Relaxed structures: CaPd2PAs

In CaPd2PAs, every As atom was replaced by Si, Ge or Sb. Each began in the structure of CaPd2PAs, and the atoms and the lattice relaxed within its symmetry.

CaPd2PAs (I4mm), relaxed in r2SCAN+rVV10 (VASP):
{"group": "I4mm", "cell": {"a": 4.201, "c": 9.987}, "sites": [["As", "2a", 0, 0, 0.6105], ["Ca", "2a", 0, 0, 0], ["P", "2a", 0, 0, 0.379], ["Pd", "4b", 0, 0.5, 0.2583]]}

CaPd2PAs (I4mm), relaxed in r2SCAN-L (VASP):
{"group": "I4mm", "cell": {"a": 4.228, "c": 10.09}, "sites": [["As", "2a", 0, 0, 0.6094], ["Ca", "2a", 0, 0, 0.9997], ["P", "2a", 0, 0, 0.3797], ["Pd", "4b", 0, 0.5, 0.2587]]}

CaPd2PSi (I4mm), relaxed in r2SCAN+rVV10 (VASP):
{"group": "I4mm", "cell": {"a": 4.126, "c": 9.875}, "sites": [["Ca", "2a", 0, 0, 0.998], ["P", "2a", 0, 0, 0.3921], ["Pd", "4b", 0, 0.5, 0.2491], ["Si", "2a", 0, 0, 0.6178]]}

CaPd2PSi (I4mm), relaxed in r2SCAN-L (VASP):
{"group": "I4mm", "cell": {"a": 4.143, "c": 9.971}, "sites": [["Ca", "2a", 0, 0, 0.9978], ["P", "2a", 0, 0, 0.3945], ["Pd", "4b", 0, 0.5, 0.2484], ["Si", "2a", 0, 0, 0.6171]]}

CaPd2PGe (I4mm), relaxed in PBEsol (our DFT code) (doubtful: two programs disagree under PBEsol):
{"group": "I4mm", "cell": {"a": 4.192, "c": 9.848}, "sites": [["Ca", "2a", 0, 0, 0.9989], ["Ge", "2a", 0, 0, 0.6167], ["P", "2a", 0, 0, 0.379], ["Pd", "4b", 0, 0.5, 0.2558]]}

CaPd2PGe (I4mm), relaxed in r2SCAN+rVV10 (VASP):
{"group": "I4mm", "cell": {"a": 4.202, "c": 9.92}, "sites": [["Ca", "2a", 0, 0, 0.9986], ["Ge", "2a", 0, 0, 0.6163], ["P", "2a", 0, 0, 0.3816], ["Pd", "4b", 0, 0.5, 0.2548]]}

CaPd2PGe (I4mm), relaxed in r2SCAN-L (VASP):
{"group": "I4mm", "cell": {"a": 4.227, "c": 10.024}, "sites": [["Ca", "2a", 0, 0, 0.998], ["Ge", "2a", 0, 0, 0.6155], ["P", "2a", 0, 0, 0.3832], ["Pd", "4b", 0, 0.5, 0.2547]]}

CaPd2PSb (I4mm), relaxed in PBEsol (our DFT code):
{"group": "I4mm", "cell": {"a": 4.297, "c": 10.392}, "sites": [["Ca", "2a", 0, 0, 0.9929], ["P", "2a", 0, 0, 0.3691], ["Pd", "4b", 0, 0.5, 0.2651], ["Sb", "2a", 0, 0, 0.614]]}

CaPd2PSb (I4mm), relaxed in r2SCAN+rVV10 (VASP):
{"group": "I4mm", "cell": {"a": 4.311, "c": 10.484}, "sites": [["Ca", "2a", 0, 0, 0.9916], ["P", "2a", 0, 0, 0.3712], ["Pd", "4b", 0, 0.5, 0.2645], ["Sb", "2a", 0, 0, 0.6141]]}

CaPd2PSb (I4mm), relaxed in r2SCAN-L (VASP):
{"group": "I4mm", "cell": {"a": 4.335, "c": 10.58}, "sites": [["Ca", "2a", 0, 0, 0.9908], ["P", "2a", 0, 0, 0.3724], ["Pd", "4b", 0, 0.5, 0.2649], ["Sb", "2a", 0, 0, 0.6131]]}

CaPd2PSi (I4mm), held on the lattice of CaPd2PAs, relaxed in r2SCAN (our DFT code):
{"group": "I4mm", "cell": {"a": 4.212, "c": 10.011}, "sites": [["Ca", "2a", 0, 0, 0.998], ["P", "2a", 0, 0, 0.3919], ["Pd", "4b", 0, 0.5, 0.2483], ["Si", "2a", 0, 0, 0.6196]]}

CaPd2PSi (I4mm), held on the lattice of CaPd2PAs, relaxed in PBEsol (our DFT code):
{"group": "I4mm", "cell": {"a": 4.188, "c": 9.904}, "sites": [["Ca", "2a", 0, 0, 0.9984], ["P", "2a", 0, 0, 0.3881], ["Pd", "4b", 0, 0.5, 0.25], ["Si", "2a", 0, 0, 0.6197]]}

CaPd2PSi (I4mm), held on the lattice of CaPd2PAs, relaxed in r2SCAN+rVV10 (VASP):
{"group": "I4mm", "cell": {"a": 4.201, "c": 9.987}, "sites": [["Ca", "2a", 0, 0, 0.998], ["P", "2a", 0, 0, 0.3917], ["Pd", "4b", 0, 0.5, 0.2486], ["Si", "2a", 0, 0, 0.6192]]}

CaPd2PSi (I4mm), held on the lattice of CaPd2PAs, relaxed in r2SCAN-L (VASP):
{"group": "I4mm", "cell": {"a": 4.228, "c": 10.09}, "sites": [["Ca", "2a", 0, 0, 0.9979], ["P", "2a", 0, 0, 0.3944], ["Pd", "4b", 0, 0.5, 0.2476], ["Si", "2a", 0, 0, 0.6185]]}
